Relaxed structures: In4GaPAs4

Biaxial strain was applied to In4GaPAs4 in the (001) plane. Positive strain is tensile. The atoms and the rest of the lattice relaxed, so that the only stress is the imposed one.

In4GaPAs4 (I4mm), +0.75% biaxial strain in the (001) plane, relaxed in PBE (VASP):
{"group": "I4mm", "cell": {"a": 4.021, "c": 28.192}, "sites": [["As", "2a", 0, 0, 0.0005], ["As", "2a", 0, 0, 0.2003], ["As", "2a", 0, 0, 0.3979], ["As", "2a", 0, 0, 0.6084], ["Ga", "2a", 0, 0, 0.7038], ["In", "2a", 0, 0, 0.1004], ["In", "2a", 0, 0, 0.2985], ["In", "2a", 0, 0, 0.5019], ["In", "2a", 0, 0, 0.8951], ["P", "2a", 0, 0, 0.7932]]}

In4GaPAs4 (I4mm), +1.5% biaxial strain in the (001) plane, relaxed in PBE (VASP):
{"group": "I4mm", "cell": {"a": 4.051, "c": 28.09}, "sites": [["As", "2a", 0, 0, 0.0006], ["As", "2a", 0, 0, 0.2003], ["As", "2a", 0, 0, 0.3979], ["As", "2a", 0, 0, 0.6085], ["Ga", "2a", 0, 0, 0.7037], ["In", "2a", 0, 0, 0.1005], ["In", "2a", 0, 0, 0.2984], ["In", "2a", 0, 0, 0.5019], ["In", "2a", 0, 0, 0.8952], ["P", "2a", 0, 0, 0.7931]]}

In4GaPAs4 (I4mm), +2.25% biaxial strain in the (001) plane, relaxed in PBE (VASP):
{"group": "I4mm", "cell": {"a": 4.081, "c": 27.974}, "sites": [["As", "2a", 0, 0, 0.0005], ["As", "2a", 0, 0, 0.2003], ["As", "2a", 0, 0, 0.398], ["As", "2a", 0, 0, 0.6085], ["Ga", "2a", 0, 0, 0.7037], ["In", "2a", 0, 0, 0.1006], ["In", "2a", 0, 0, 0.2984], ["In", "2a", 0, 0, 0.5019], ["In", "2a", 0, 0, 0.8951], ["P", "2a", 0, 0, 0.7931]]}

In4GaPAs4 (I4mm), +2.25% biaxial strain in the (001) plane, other dimensions held, relaxed in PBE (VASP):
{"group": "I4mm", "cell": {"a": 4.081, "c": 28.281}, "sites": [["As", "2a", 0, 0, 0.0013], ["As", "2a", 0, 0, 0.2004], ["As", "2a", 0, 0, 0.3972], ["As", "2a", 0, 0, 0.6096], ["Ga", "2a", 0, 0, 0.7037], ["In", "2a", 0, 0, 0.1008], ["In", "2a", 0, 0, 0.2981], ["In", "2a", 0, 0, 0.5015], ["In", "2a", 0, 0, 0.8952], ["P", "2a", 0, 0, 0.7922]]}
